Computed properties of Fe7Pd2 (P-3m1)

Fe7Pd2 was built from Fe7Co2 (P-3m1) by replacing Co by Pd.

The geometry is from PBEsol (VASP, 450 eV cutoff) under symmetry constraints. Values from the machine-learned potential SevenNet-l3i5 follow a separate relaxation.

Computing times, on virtual CPUs of a shared Intel Xeon server
Method | k-points | One run
PBEsol (VASP) | 9×9×4 | not given
r2SCAN (Quantum ESPRESSO) | 9×9×4 | 12 min on 16 CPUs
SevenNet-l3i5 | n/a | under 1 s on 1 CPU
PBEsol+DMFT (w2dynamics) | 12×12×6 | not given
One run is the wall time to compute the 9-atom cell from scratch, at fixed geometry with those k-points, plus any analysis of its bands, orbitals and charges, which differs between methods. DMFT's k-points and times are for primitive cells, which can have fewer atoms, and one run covers its bands and all the iterations of its loop.

The anisotropy is the energy with the spins across an axis, as a mean over such directions, less that with them along it. Here that axis is the crystal's main axis of symmetry. It is the spin-orbit part alone, with no dipolar or shape energy, for a perfectly ordered crystal at 0 K, from the magnetic force theorem on a finer k-mesh than the one listed (in the first method, 18×18×9). In tests on 17 metals, PBEsol gave the measured sign for 16, but came within a factor of two for only 10. Bulk Fe7Pd2 was computed with parallel spins. At its relaxed geometry under PBEsol, the lower of two antiparallel starts ends about 45 meV per magnetic atom higher, and no other order was tried.

The crystal is trigonal (P-3m1). Its primitive cell in extended XYZ format, in Å:
9
Lattice="2.0529 -3.5557 0 2.0529 3.5557 0 0 0 7.5351" pbc="T T T"
Fe 0 0 0
Fe 0 0 2.583
Fe 0 0 4.952
Fe 2.053 1.185 0.824
Fe 2.053 -1.185 6.711
Fe 2.053 1.185 3.306
Fe 2.053 -1.185 4.229
Pd 2.053 1.185 5.845
Pd 2.053 -1.185 1.691

At 0 K, SevenNet-l3i5 finds no imaginary vibration in a supercell of 36 atoms. In PBEsol it is unstable against its elements.

Method | Formation energy (eV/atom) | Spin moment per atom (μB) | Volume per atom (Å³) | Magnetocrystalline anisotropy (positive for an easy axis), in meV/atom
PBEsol | 0.102 | 2.17 | 12.22 | −0.017
SevenNet-l3i5 | −0.040 | n/a | 12.71 | n/a

It has no band gap in PBEsol, and the states at the Fermi level are mainly Fe d. Dynamical mean-field theory (PBEsol+DMFT in w2dynamics; U = 6.6 eV and J = 0.82 eV on Fe d; U = 5.1 eV and J = 0.7 eV on Pd d) describes the paramagnet at 600 K. Such results depend on U and J. The paramagnet is a bad metal, in which d electrons of Fe scatter too strongly to form quasiparticles, so it has no mass enhancement. It has unscreened d moments of up to 2.4 μB.